Relaxed structures: TaCo5

In TaCo5, the spins of the Co atoms were started parallel, alternating in sign from one plane of Co to the next, or absent. The atoms, the lattice and the sizes of the moments relaxed in each state.

TaCo5 (Cmmm), no spin, relaxed in PBEsol (VASP):
{"group": "Cmmm", "cell": {"a": 3.54, "b": 10.591, "c": 3.532}, "sites": [["Co", "2c", 0, 0.5, 0.5], ["Co", "4i", 0, 0.3298, 0], ["Co", "4j", 0, 0.1751, 0.5], ["Ta", "2a", 0, 0, 0]]}
